Computed properties of Y3Pt2Au3 (P-62m)

The starting structure is a calculated one from the Alexandria database (agm005578500).

Structure relaxed by r2SCAN in the program VASP. Also run on that structure: the hybrid HSE06 (VASP). Relaxed separately: PBEsol (VASP) and the machine-learned potential SevenNet-0.

Computing times, on virtual CPUs of a shared Intel Xeon server
Method | k-points | One run
r2SCAN (VASP) | 6×6×10 | not given
r2SCAN (GPAW) | 6×6×10 | 2.7 min on 8 CPUs
PBEsol (VASP) | 6×6×10 | not given
TPSS (VASP) | 6×6×10 | not given
HSEsol (VASP) | 6×6×8 | not given
HSE06 (VASP) | 6×6×8 | not given
SevenNet-0 | n/a | under 1 s on 1 CPU
One run is the wall time to compute the 8-atom cell from scratch, at fixed geometry with those k-points, plus any analysis of its bands, orbitals and charges, which differs between methods. HSEsol (VASP) takes its exact exchange from every second k-point along each axis. HSE06 (VASP) takes its exact exchange from every second k-point along each axis.

HSE06 tends to make a metal's bands too wide and its moments too large, so a GGA is often nearer to measurement. The density of states is a broadened average over interpolated bands, and can be 20% or more from the value at the Fermi level itself.

The crystal is hexagonal (P-62m). Its primitive cell in JSON:
{"lattice_angstrom": [[7.3462, 0.0, 0.0], [-3.6731, 6.362, 0.0], [0.0, 0.0, 3.6546]], "species": ["Y", "Y", "Y", "Pt", "Pt", "Au", "Au", "Au"], "fractional": [[0.0, 0.6024, 0.0], [0.6024, 0.0, 0.0], [0.3976, 0.3976, 0.0], [0.6667, 0.3333, 0.5], [0.3333, 0.6667, 0.5], [0.0, 0.2299, 0.5], [0.2299, 0.0, 0.5], [0.7701, 0.7701, 0.5]]}

Property | r2SCAN | HSE06 | PBEsol | SevenNet-0
Formation energy (eV/atom) | −1.102 | n/a | −0.992 | −1.036
Volume per atom (Å³) | 21.35 | n/a | 20.69 | 22.10
Bulk modulus (GPa) | n/a | n/a | n/a | 91
Density of states at E_F (states/eV per atom) | 0.62 | 0.50 | 0.64 | n/a

It has no band gap in r2SCAN. It has none in HSEsol or HSE06 either. RPA@r2SCAN in the program VASP has no result, as it didn't converge within the allowed steps.

At 0 K, SevenNet-0 finds no imaginary vibration in a supercell of 16 atoms.